Relaxed structures: ZnCu2SnO4

Hydrostatic pressure was applied to ZnCu2SnO4. The atoms and the lattice relaxed at each pressure.

ZnCu2SnO4 (P4mm), unstable to distortion according to a learned potential, relaxed in rev-vdW-DF2 (VASP):
{"group": "P4mm", "cell": {"a": 3.856, "c": 7.492}, "sites": [["Cu", "1b", 0.5, 0.5, 0.397], ["Cu", "1b", 0.5, 0.5, 0.9815], ["O", "2c", 0, 0.5, 0.0198], ["O", "2c", 0, 0.5, 0.4431], ["Sn", "1a", 0, 0, 0.604], ["Zn", "1a", 0, 0, 0.0918]]}

ZnCu2SnO4 (P4mm), at 1.5 GPa, relaxed in rev-vdW-DF2 (VASP):
{"group": "P4mm", "cell": {"a": 3.841, "c": 7.173}, "sites": [["Cu", "1b", 0.5, 0.5, 0.3953], ["Cu", "1b", 0.5, 0.5, 0.9747], ["O", "2c", 0, 0.5, 0.0155], ["O", "2c", 0, 0.5, 0.4431], ["Sn", "1a", 0, 0, 0.6131], ["Zn", "1a", 0, 0, 0.0997]]}

ZnCu2SnO4 (P4mm), at 3 GPa, relaxed in rev-vdW-DF2 (VASP):
{"group": "P4mm", "cell": {"a": 3.83, "c": 6.953}, "sites": [["Cu", "1b", 0.5, 0.5, 0.3945], ["Cu", "1b", 0.5, 0.5, 0.9702], ["O", "2c", 0, 0.5, 0.0121], ["O", "2c", 0, 0.5, 0.4433], ["Sn", "1a", 0, 0, 0.6198], ["Zn", "1a", 0, 0, 0.1047]]}

ZnCu2SnO4 (P4mm), at 4.5 GPa, relaxed in rev-vdW-DF2 (VASP):
{"group": "P4mm", "cell": {"a": 3.821, "c": 6.778}, "sites": [["Cu", "1b", 0.5, 0.5, 0.3938], ["Cu", "1b", 0.5, 0.5, 0.9666], ["O", "2c", 0, 0.5, 0.0091], ["O", "2c", 0, 0.5, 0.4432], ["Sn", "1a", 0, 0, 0.6255], ["Zn", "1a", 0, 0, 0.1095]]}

ZnCu2SnO4 (P4mm), at 6 GPa, relaxed in rev-vdW-DF2 (VASP):
{"group": "P4mm", "cell": {"a": 3.814, "c": 6.624}, "sites": [["Cu", "1b", 0.5, 0.5, 0.3938], ["Cu", "1b", 0.5, 0.5, 0.9635], ["O", "2c", 0, 0.5, 0.006], ["O", "2c", 0, 0.5, 0.4433], ["Sn", "1a", 0, 0, 0.6306], ["Zn", "1a", 0, 0, 0.1136]]}
